Computed properties of La2Al2SeS3 (Pm)

This crystal was derived from LaGaSe2 (P21/m) by replacing Ga by Al, then replacing 75% of the Se by S in an ordered pattern.

Our DFT code relaxed the cell in r2SCAN, with our DFT code's soft PAW datasets, plane waves to 500 eV, Gaussian smearing of 0.02 eV. That geometry also served for the hybrid HSE06 (VASP) and mTASK (VASP). A copy was also relaxed with PBEsol (our DFT code).

Computing times, on virtual CPUs of a shared AMD EPYC server
Method | k-points | One run
r2SCAN (our DFT code) | 5×6×3 | 55 s on 1 CPU
PBEsol (our DFT code) | 5×6×3 | 26 s on 1 CPU
mTASK (VASP) | 5×6×3 | not given
HSE06 (VASP) | 3×4×2 | not given
One run is the wall time to compute the 8-atom cell from scratch, at fixed geometry with those k-points, plus any analysis of its bands, orbitals and charges, which differs between methods.

A machine-learned potential finds that this structure, once disturbed, distorts and gains at least 12 meV per atom. The formation energy's elemental references include the S8 molecule. mTASK is a more strongly nonlocal form of the meta-GGA TASK, made for the gaps of low-dimensional materials.

The crystal is monoclinic, Pm (No. 6), with a = 5.882 Å, b = 4.020 Å, c = 8.064 Å, β = 110.0°. Its sites are Al 1b (0.292, 1/2, 0.803), 1a (0.698, 0, 0.197); S 1b (0.697, 1/2, 0.405), 1a (0.301, 0, 0.595), 1a (0.285, 0, 0.064); Se 1b (0.723, 1/2, 0.940); La 1b (0.150, 1/2, 0.295), 1a (0.853, 0, 0.701).

At 0 K, r2SCAN finds no imaginary vibration at the zone centre.

Property | Method and value
Band gap (eV) | r2SCAN gives 0.97, HSE06 gives 1.27, PBEsol gives 0.53, mTASK gives 1.58
Formation energy (eV/atom) | r2SCAN gives −1.627, PBEsol gives −1.472
Volume per atom (Å³) | r2SCAN gives 22.40, PBEsol gives 21.39
Mean static permittivity | r2SCAN gives 40.1
Bulk modulus (GPa) | PBEsol gives 69
Harmonic-mean electron mass (m_e) | r2SCAN gives 0.445, PBEsol gives 0.404, mTASK gives 0.538
Harmonic-mean hole mass (m_e) | PBEsol gives 0.73
Long-wavelength refractive index | r2SCAN gives 3.33
Shear modulus (GPa) | PBEsol gives 43

In r2SCAN the gap is indirect.